Relaxed structures: CdGeAs2

In CdGeAs2, one Cd atom in 8 was replaced by Mo, Te or Pb. All runs used one cell of 32 atoms, in which the atoms and the lattice relaxed.

CdGeAs2 (I-42d), relaxed in mBEEF (VASP):
{"group": "I-42d", "cell": {"a": 5.997, "c": 11.271}, "sites": [["As", "8d", 0.2205, 0.75, 0.625], ["Cd", "4a", 0, 0, 0], ["Ge", "4b", 0, 0, 0.5]]}

Mo substituting for Cd in CdGeAs2 (I-42d), 1 in 8, relaxed in r2SCAN (VASP):
{"group": "I-4", "cell": {"a": 8.385, "c": 22.855}, "sites": [["As", "8g", 0.0125, 0.2551, 0.6922], ["As", "8g", 0.0126, 0.7394, 0.4356], ["As", "8g", 0.0131, 0.7351, 0.9394], ["As", "8g", 0.0168, 0.2362, 0.1864], ["Cd", "2a", 0, 0, 0], ["Cd", "2b", 0, 0, 0.5], ["Cd", "2c", 0, 0.5, 0.25], ["Cd", "8g", 0.2451, 0.2507, 0.8742], ["Ge", "4e", 0, 0, 0.2481], ["Ge", "4f", 0, 0.5, 0.0025], ["Ge", "8g", 0.2458, 0.2537, 0.6247], ["Mo", "2d", 0, 0.5, 0.75]]}

Mo substituting for Cd in CdGeAs2 (I-42d), 1 in 8, relaxed in PBEsol (GPAW):
{"group": "I-4", "cell": {"a": 8.335, "c": 22.862}, "sites": [["As", "8g", 0.0102, 0.7418, 0.4355], ["As", "8g", 0.0102, 0.2575, 0.6923], ["As", "8g", 0.0106, 0.7371, 0.9394], ["As", "8g", 0.0154, 0.2384, 0.1865], ["Cd", "2a", 0, 0, 0], ["Cd", "2b", 0, 0, 0.5], ["Cd", "2c", 0, 0.5, 0.25], ["Cd", "8g", 0.2448, 0.2502, 0.8741], ["Ge", "4e", 0, 0, 0.2483], ["Ge", "4f", 0, 0.5, 0.0027], ["Ge", "8g", 0.2451, 0.254, 0.6246], ["Mo", "2d", 0, 0.5, 0.75]]}

Te substituting for Cd in CdGeAs2 (I-42d), 1 in 8, relaxed in r2SCAN (VASP):
32
Lattice="5.9603 -5.9697 -0.0782 -6.0615 -6.0714 0.008 -5.9295 -0.1173 -11.2684" pbc="T T T"
Cd -5.805 -6.257 -11.207
As -1.686 -4.82 -10.01
As -7.532 -4.632 -9.968
As -4.203 -1.651 -9.856
As -4.32 -7.903 -9.779
Ge -8.99 -6.03 -8.61
Ge -3.079 -6.236 -8.547
Cd -5.997 -3.085 -8.449
Te -6.851 -9.39 -8.074
As -4.636 -10.714 -7.207
As -1.488 -7.386 -7.092
As -4.51 -4.821 -7.115
As -8.238 -6.751 -6.445
Cd -3.054 -9.05 -5.735
Ge 0.029 -6.06 -5.684
Cd -2.903 -3.219 -5.745
Ge -6.056 -6.013 -5.638
As -1.337 -10.456 -4.256
As -4.72 -7.582 -4.281
As 1.372 -7.588 -4.321
As -1.276 -4.593 -4.202
Cd 3.005 -5.971 -2.984
Ge -0.04 -8.951 -2.854
Cd -3.052 -6.063 -2.851
Ge 0.045 -3.027 -2.85
As -1.434 -1.654 -1.47
As -1.516 -7.661 -1.398
As 1.531 -4.377 -1.428
As -4.448 -4.308 -1.433
Ge -3.029 -9.05 -0.072
Cd -5.861 -6.101 -0.111
Ge -2.93 -2.964 -0.043

Te substituting for Cd in CdGeAs2 (I-42d), 1 in 8, relaxed in PBEsol (GPAW):
32
Lattice="5.913 -5.9047 -0.0866 -6.0061 -5.9978 0.0003 -5.8782 -0.1272 -11.2893" pbc="T T T"
Cd -5.728 -6.233 -11.219
As -1.644 -4.786 -10.033
As -7.411 -4.596 -10.007
As -4.184 -1.661 -9.873
As -4.316 -7.89 -9.77
Ge -3.06 -6.185 -8.569
Ge -8.901 -5.966 -8.649
Cd -5.958 -3.051 -8.463
Te -6.838 -9.225 -8.091
As -4.584 -10.536 -7.265
As -1.462 -7.318 -7.105
As -4.473 -4.75 -7.139
As -8.23 -6.649 -6.429
Cd -3.02 -8.955 -5.766
Cd -2.856 -3.206 -5.781
Ge -6.005 -5.957 -5.654
Ge 0.063 -5.974 -5.718
As 1.41 -7.518 -4.364
As -1.343 -10.34 -4.282
As -4.648 -7.51 -4.298
As -1.281 -4.556 -4.216
Cd 2.974 -5.907 -3.005
Ge -0.036 -8.838 -2.876
Cd -3.032 -6 -2.868
Ge 0.037 -2.998 -2.848
As -1.417 -1.59 -1.469
As -1.498 -7.539 -1.409
As 1.514 -4.374 -1.434
As -4.4 -4.275 -1.449
Ge -2.995 -8.958 -0.09
Cd -5.793 -6.021 -0.103
Ge -2.894 -2.927 -0.044

Pb substituting for Cd in CdGeAs2 (I-42d), 1 in 8, relaxed in r2SCAN (VASP):
{"group": "I-4", "cell": {"a": 8.564, "c": 22.6}, "sites": [["As", "8g", 0.014, 0.7331, 0.4393], ["As", "8g", 0.0151, 0.2219, 0.6819], ["As", "8g", 0.0154, 0.7366, 0.9369], ["As", "8g", 0.0155, 0.2363, 0.1883], ["Cd", "2a", 0, 0, 0], ["Cd", "2b", 0, 0, 0.5], ["Cd", "2c", 0, 0.5, 0.25], ["Cd", "8g", 0.2439, 0.7494, 0.1236], ["Ge", "4e", 0, 0, 0.2506], ["Ge", "4f", 0, 0.5, 0.5019], ["Ge", "8g", 0.2458, 0.2529, 0.1235], ["Pb", "2d", 0, 0.5, 0.75]]}

Pb substituting for Cd in CdGeAs2 (I-42d), 1 in 8, relaxed in PBEsol (GPAW):
{"group": "I-4", "cell": {"a": 8.476, "c": 22.782}, "sites": [["As", "8g", 0.0098, 0.2236, 0.6834], ["As", "8g", 0.0106, 0.7376, 0.4383], ["As", "8g", 0.0128, 0.7381, 0.938], ["As", "8g", 0.0129, 0.2403, 0.1875], ["Cd", "2a", 0, 0, 0], ["Cd", "2b", 0, 0, 0.5], ["Cd", "2c", 0, 0.5, 0.25], ["Cd", "8g", 0.2436, 0.7518, 0.1232], ["Ge", "4e", 0, 0, 0.2478], ["Ge", "4f", 0, 0.5, 0.5003], ["Ge", "8g", 0.2469, 0.2512, 0.1235], ["Pb", "2d", 0, 0.5, 0.75]]}

Pb substituting for Cd in CdGeAs2 (I-42d), 1 in 8, relaxed in r2SCAN+rVV10 (VASP):
{"group": "I-4", "cell": {"a": 8.541, "c": 22.477}, "sites": [["As", "8g", 0.0137, 0.7333, 0.4394], ["As", "8g", 0.0147, 0.2217, 0.6818], ["As", "8g", 0.0152, 0.7368, 0.9369], ["As", "8g", 0.0154, 0.2365, 0.1884], ["Cd", "2a", 0, 0, 0], ["Cd", "2b", 0, 0, 0.5], ["Cd", "2c", 0, 0.5, 0.25], ["Cd", "8g", 0.2436, 0.7494, 0.1236], ["Ge", "4e", 0, 0, 0.2505], ["Ge", "4f", 0, 0.5, 0.502], ["Ge", "8g", 0.2457, 0.2528, 0.1235], ["Pb", "2d", 0, 0.5, 0.75]]}
